BaCrGa2Ge (P4/mmm)

BaCrGa2Ge was modelled from BaMnGa2Ge (P4/mmm) by replacing Mn by Cr.

How was it computed?
The geometry is from r2SCAN (our DFT code, 500 eV cutoff) under symmetry constraints. Values from the hybrid HSE06 (our DFT code) and PBEsol (our DFT code) follow a separate relaxation.

Computing times, on virtual CPUs of a shared AMD EPYC server
Method | k-points | One run
r2SCAN (our DFT code) | 8×8×8 | 1.7 min on 1 CPU
PBEsol (our DFT code) | 8×8×8 | 58 s on 1 CPU
r2SCAN+rVV10 (our DFT code) | 8×8×8 | 78 s on 4 CPUs
mTASK (VASP) | 8×8×8 | not given
HSE06 (our DFT code) | 7×7×7 | 80 s on 8 CPUs
HISS (our DFT code) | 7×7×7 | 49 s on 8 CPUs
PBEsol+DMFT (w2dynamics) | 8×8×8 | not given
One run is the wall time to compute the 5-atom cell from scratch, at fixed geometry with those k-points, plus any analysis of its bands, orbitals and charges, which differs between methods. DMFT's k-points and times are for primitive cells, which can have fewer atoms, and one run covers its bands and all the iterations of its loop.

r2SCAN tends to overstate a metal's moments. HSE06 tends to make a metal's bands too wide and its moments too large, so a GGA is often nearer to measurement. The density of states is a broadened average over interpolated bands, and can be 20% or more from the value at the Fermi level itself. The spins were started parallel, and another order may lie lower.

Where are the atoms?
{"space_group": "P4/mmm (No. 123)", "abc_angstrom": [4.823, 4.823, 4.721], "angles": [90, 90, 90], "sites": [["Cr", "1d", 0.5, 0.5, 0.5], ["Ga", "2e", 0, 0.5, 0.5], ["Ge", "1c", 0.5, 0.5, 0], ["Ba", "1a", 0, 0, 0]]}

What is known of its stability?
At 0 K, r2SCAN finds no imaginary vibration at the zone centre.

What does the calculation predict?
Property | Method and value
Formation energy (eV/atom) | r2SCAN gives −0.265, PBEsol gives −0.314
Spin moment per atom (μB) | r2SCAN gives 0.10, HSE06 gives 0.25, PBEsol gives 0.02
Volume per atom (Å³) | r2SCAN gives 21.96, PBEsol gives 21.25
Bulk modulus (GPa) | PBEsol gives 77
Density of states at E_F (states/eV per atom) | r2SCAN gives 0.40, HSE06 gives 0.36, PBEsol gives 0.48
Shear modulus (GPa) | PBEsol gives 46

It has no band gap in r2SCAN, and the states at the Fermi level are mainly Cr d and Ga p. It has none in HSE06 or HISS either. Dynamical mean-field theory (PBEsol+DMFT in w2dynamics; U = 4.5 eV and J = 0.7 eV on Cr d) describes the paramagnet at 600 K. Such results depend on U and J. The paramagnet is a Fermi liquid. It has a mass enhancement of 1.4 and no large unscreened d moment.